Relaxed structures: HfZrTi2O8

In HfZrTi2O8, one Ti atom in 4 (site 2 of 2) was replaced by Nb, In or Sb. All runs used one cell of 24 atoms, in which the atoms and the lattice relaxed.

Nb substituting for Ti (site 2 of 2) in HfZrTi2O8 (Pm), 1 in 4, spin-polarized, relaxed in PBEsol (Quantum ESPRESSO):
24
Lattice="0.0031 -3.9119 6.2386 -0.0031 -3.9119 -6.2386 9.2935 -3.9119 -0.0019" pbc="T T T"
O 7.032 -5.896 -4.639
O 8.437 -7.824 -3.076
O 0.687 -5.868 -3.114
Ti 8.017 -5.868 -3.126
Zr 1.234 -3.912 -3.053
O 7.019 -5.84 -1.622
O 2.323 -7.824 -1.505
O 2.36 -3.912 -1.463
Hf 5.97 -9.803 -0.006
Nb 3.389 -7.824 0.004
O 5.413 -7.824 -0.001
O 3.861 -5.875 0.001
Hf 5.97 -5.845 -0.006
Ti 3.41 -3.912 0.004
O 5.39 -3.912 -0.001
O 3.861 -1.949 0.001
O 2.335 -7.824 1.522
O 2.371 -3.912 1.479
O 7.035 -5.84 1.6
O 8.44 -7.824 3.065
O 0.69 -5.868 3.124
Ti 8.02 -5.868 3.112
Zr 1.237 -3.912 3.063
O 7.022 -5.896 4.616

In substituting for Ti (site 2 of 2) in HfZrTi2O8 (Pm), 1 in 4, spin-polarized, relaxed in PBEsol (Quantum ESPRESSO):
24
Lattice="0.0022 -3.9198 6.3492 -0.0022 -3.9198 -6.3492 9.3159 -3.9198 -0.0034" pbc="T T T"
O 7.07 -5.901 -4.717
O 2.321 -3.92 -4.6
O 0.613 -5.88 -3.171
Ti 8.004 -5.88 -3.184
O 8.369 -7.84 -3.141
Zr 1.244 -3.92 -3.065
O 7.058 -5.859 -1.658
O 2.356 -3.92 -1.438
Hf 6.002 -9.806 -0.008
In 3.331 -7.84 0.006
O 5.532 -7.84 -0.004
Hf 6.002 -5.873 -0.008
O 3.951 -5.779 0.001
Ti 3.418 -3.92 0.004
O 5.518 -3.92 -0.005
O 3.951 -2.061 0.001
O 2.371 -3.92 1.458
O 7.072 -5.859 1.632
O 8.371 -7.84 3.124
Zr 1.246 -3.92 3.077
O 0.615 -5.88 3.178
Ti 8.006 -5.88 3.166
O 2.31 -3.92 4.621
O 7.06 -5.9 4.691

Sb substituting for Ti (site 2 of 2) in HfZrTi2O8 (Pm), 1 in 4, spin-polarized, relaxed in PBEsol (Quantum ESPRESSO):
24
Lattice="-0.1393 -3.8776 6.0777 0.1393 -3.8776 -6.0777 9.5487 -3.8776 -0.2183" pbc="T T T"
O 1.94 -3.878 -4.804
O 8.744 -7.755 -3.236
Ti 8.333 -5.789 -3.246
Zr 1.266 -3.878 -2.988
O 0.748 -5.836 -2.779
O 7.253 -5.739 -1.842
O 2.675 -7.755 -1.559
O 2.631 -3.878 -1.53
O 5.57 -7.755 -0.42
O 5.507 -3.878 -0.356
Hf 6.124 -9.716 -0.25
Hf 6.124 -5.794 -0.25
Ti 3.492 -3.878 0.01
Sb 3.471 -7.755 0.192
O 4.047 -5.746 0.179
O 4.047 -2.01 0.179
O 7.249 -9.716 1.298
O 7.249 -5.794 1.298
O 2.284 -3.878 1.378
O 8.663 -7.755 2.696
Ti 8.194 -5.844 2.832
Zr 1.25 -3.878 3.042
O 0.609 -5.797 3.299
O 7.114 -5.894 4.236
